Relaxed structures: Bi2WO6

A uniaxial stress strained Bi2WO6 along [001]. Positive strain is tensile. The atoms and the rest of the lattice relaxed, so that the only stress is the imposed one.

Bi2WO6 (Aea2), relaxed in PBEsol (Quantum ESPRESSO):
{"group": "Aea2", "cell": {"a": 5.472, "b": 16.479, "c": 5.475}, "sites": [["Bi", "8b", 0.0221, 0.1727, 0.5361], ["O", "8b", 0.0802, 0.1075, 0.9355], ["O", "8b", 0.2407, 0.2514, 0.2602], ["O", "8b", 0.2442, 0.4786, 0.7192], ["W", "4a", 0, 0, 0.0078]]}

Bi2WO6 (Aea2), -1.6% uniaxial strain along [001], relaxed in PBEsol (Quantum ESPRESSO):
{"group": "Aea2", "cell": {"a": 5.491, "b": 16.52, "c": 5.388}, "sites": [["Bi", "8b", 0.0215, 0.3276, 0.9695], ["O", "8b", 0.0796, 0.3923, 0.5609], ["O", "8b", 0.2412, 0.2486, 0.2428], ["O", "8b", 0.2442, 0.0213, 0.7764], ["W", "4a", 0, 0, 0.991]]}

Bi2WO6 (Aea2), -0.8% uniaxial strain along [001], relaxed in PBEsol (Quantum ESPRESSO):
{"group": "Aea2", "cell": {"a": 5.481, "b": 16.5, "c": 5.432}, "sites": [["Bi", "8b", 0.0218, 0.3274, 0.9666], ["O", "8b", 0.0798, 0.3924, 0.5627], ["O", "8b", 0.2409, 0.2486, 0.2412], ["O", "8b", 0.2442, 0.0213, 0.7786], ["W", "4a", 0, 0, 0.9917]]}

Bi2WO6 (Aea2), +0.8% uniaxial strain along [001], relaxed in PBEsol (Quantum ESPRESSO):
{"group": "Aea2", "cell": {"a": 5.464, "b": 16.459, "c": 5.519}, "sites": [["Bi", "8b", 0.0224, 0.1728, 0.539], ["O", "8b", 0.0804, 0.1074, 0.9338], ["O", "8b", 0.2404, 0.2514, 0.2617], ["O", "8b", 0.2443, 0.4786, 0.7169], ["W", "4a", 0, 0, 0.0071]]}

Bi2WO6 (Aea2), +1.6% uniaxial strain along [001], relaxed in PBEsol (Quantum ESPRESSO):
{"group": "Aea2", "cell": {"a": 5.458, "b": 16.438, "c": 5.563}, "sites": [["Bi", "8b", 0.0227, 0.173, 0.5418], ["O", "8b", 0.0808, 0.1073, 0.9321], ["O", "8b", 0.2401, 0.2515, 0.2631], ["O", "8b", 0.2442, 0.4785, 0.7147], ["W", "4a", 0, 0, 0.0066]]}

Bi2WO6 (Aea2), +1.6% uniaxial strain along [001], other dimensions held, relaxed in PBEsol (Quantum ESPRESSO):
{"group": "Aea2", "cell": {"a": 5.472, "b": 16.479, "c": 5.563}, "sites": [["Bi", "8b", 0.0233, 0.1731, 0.5431], ["O", "8b", 0.0816, 0.1069, 0.9312], ["O", "8b", 0.2396, 0.2514, 0.2636], ["O", "8b", 0.2436, 0.4783, 0.7139], ["W", "4a", 0, 0, 0.0063]]}
